LiCuClBr (R3m)

This crystal was derived from LiAgClBr (R3m; itself made from LiCl by substitution) by replacing Ag by Cu.

How was it computed?
The DFT code relaxed the cell in PBE, with the DFT code's soft PAW datasets, plane waves to 420 eV, Gaussian smearing of 0.02 eV. That geometry also served for the hybrid HSE06. A copy was also relaxed with the machine-learned potential PET-OMAD-S and r2SCAN.

Computing times, on virtual CPUs of a shared Intel Xeon (Granite Rapids) server
Method | k-points | One run
PBE | 8×8×8 | 32 s on 1 CPU
r2SCAN | 8×8×8 | 24 s on 1 CPU
HSE06 | 5×5×5 | 2.3 min on 1 CPU
PET-OMAD-S | n/a | under 1 s on 1 CPU
One run is the wall time to compute the 4-atom cell from scratch, at fixed geometry with those k-points, plus any analysis of its bands, orbitals and charges, which differs between methods.

An atom moved by 1.3 Å as the cell relaxed, so its bonds may not be those that it was built with. The formation energy's elemental references include the Br2 molecule.

Where are the atoms?
Trigonal, R3m (No. 160, hexagonal axes), with a = 4.012 Å, c = 19.318 Å
Li 3a (0, 0, 0.9453)
Cl 3a (0, 0, 0.3114)
Br 3a (0, 0, 0.8104)
Cu 3a (0, 0, 0.4329)

Li has 1 Br at 2.61 and 3 Cl at 2.40 Å; Cu has 3 Br at 2.47 and 1 Cl at 2.35 Å.

What is known of its stability?
At 0 K, PBE finds no imaginary vibration at the zone centre.

What does the calculation predict?
Property | PBE | HSE06 | PET-OMAD-S | r2SCAN
Band gap (eV) | 1.38 | 3.10 | n/a | 1.88
Formation energy (eV/atom) | −1.074 | n/a | −1.068 | −1.230
Volume per atom (Å³) | 22.44 | n/a | 21.10 | 21.73
Bulk modulus (GPa) | 30 | n/a | 33 | n/a
Harmonic-mean electron mass (m_e) | 0.282 | n/a | n/a | 0.303
Shear modulus (GPa) | 10 | n/a | 8 | n/a
Highest TO phonon at Γ (cm⁻¹) | 299 | n/a | 331 | n/a

In PBE the gap is direct; the valence edge is mainly Cu d and Br p; the conduction edge is mainly Cu s and Li s.